Crystal record: Mg3HfIr8 (P3m1)

This crystal was built from Mg3HfCo8 (P3m1) by replacing Co by Ir.

The geometry is from PBEsol (our DFT code, 420 eV cutoff) under symmetry constraints. Single-point runs followed with the hybrid HSE06 (our DFT code) and r2SCAN (GPAW). Values from the machine-learned potential MACE-MPA-0 follow a separate relaxation.

Computing times, on virtual CPUs of a shared AMD EPYC server
Method | k-points | One run
PBEsol (our DFT code) | 8×8×4 | 94 s on 1 CPU
r2SCAN (GPAW) | 8×8×4 | not given
MS-B86bl (VASP) | 8×8×4 | not given
HSE06 (our DFT code) | 8×8×4 | 2.3 min on 12 CPUs
MACE-MPA-0 | n/a | under 1 s on 1 CPU
One run is the wall time to compute the 12-atom cell from scratch, at fixed geometry with those k-points, plus any analysis of its bands, orbitals and charges, which differs between methods.

HSE06 tends to make a metal's bands too wide and its moments too large, so a GGA is often nearer to measurement. The density of states is a broadened average over interpolated bands, and can be 20% or more from the value at the Fermi level itself.

Property | Method and value
Formation energy (eV/atom) | PBEsol gives −0.367, MACE-MPA-0 gives −0.399
Volume per atom (Å³) | PBEsol gives 16.09, MACE-MPA-0 gives 16.37
Bulk modulus (GPa) | MACE-MPA-0 gives 212
Density of states within 0.4 eV of E_F (states/eV per atom) | PBEsol gives 0.63, HSE06 gives 0.40, r2SCAN gives 0.57

It has no band gap in PBEsol, and the states at the Fermi level are mainly Ir d. It has none in HSE06 either.

At 0 K, MACE-MPA-0 finds a vibration that is very soft or unstable.

Trigonal, P3m1 (No. 156), with a = 5.159 Å, c = 8.378 Å
Mg 1a (0, 0, 0.005), 1a (0, 0, 0.362), 1b (1/3, 2/3, 0.484)
Ir 1c (2/3, 1/3, 0.430), 1c (2/3, 1/3, 0.932), 3d (0.0090, 0.5045, 0.178), 3d (0.3240, 0.1620, 0.682)
Hf 1b (1/3, 2/3, 0.853)